Crystal record: CuRh2Te4 (Fd-3m)

CuRh2Te4 was derived from CuRh2Se4 (Fd-3m) by replacing Se by Te.

How was it computed?
Structure relaxed by r2SCAN in the program VASP. Relaxed separately: PBEsol (VASP), the machine-learned potential MACE-MPA-0 and LDA (Quantum ESPRESSO).

Computing times, on virtual CPUs of a shared Intel Xeon server
Method | k-points | One run
r2SCAN (VASP) | 6×6×6 | not given
r2SCAN (GPAW) | 6×6×6 | 8.2 min on 8 CPUs
PBEsol (VASP) | 6×6×6 | not given
LDA (Quantum ESPRESSO) | 6×6×6 | not given
SCAN (VASP) | 6×6×6 | not given
HSE06 (VASP) | 3×3×3 | not given
MACE-MPA-0 | n/a | under 1 s on 1 CPU
One run is the wall time to compute the 14-atom cell from scratch, at fixed geometry with those k-points, plus any analysis of its bands, orbitals and charges, which differs between methods.

The density of states is a broadened average over interpolated bands, and can be 20% or more from the value at the Fermi level itself.

Where are the atoms?
The crystal is cubic, Fd-3m (No. 227, origin choice 1), with a = 11.024 Å. Its sites are Cu 8b (0, 0, 1/2); Te 32e (0.1347, 0.1347, 0.3653); Rh 16c (0.1250, 0.1250, 0.1250).

What does the calculation predict?
Method | Formation energy (eV/atom) | Volume per atom (Å³) | Bulk modulus (GPa) | Density of states within 0.4 eV of E_F (states/eV per atom)
r2SCAN | −0.411 | 23.92 | n/a | 0.36
PBEsol | −0.338 | 23.27 | n/a | 0.39
MACE-MPA-0 | −0.374 | 24.19 | 79 | n/a
LDA | −0.274 | 23.02 | n/a | 0.40

It has no band gap in r2SCAN, and the states at the Fermi level are mainly Te p and Rh d.

What is known of its stability?
At 0 K, MACE-MPA-0 finds no imaginary vibration at the zone centre.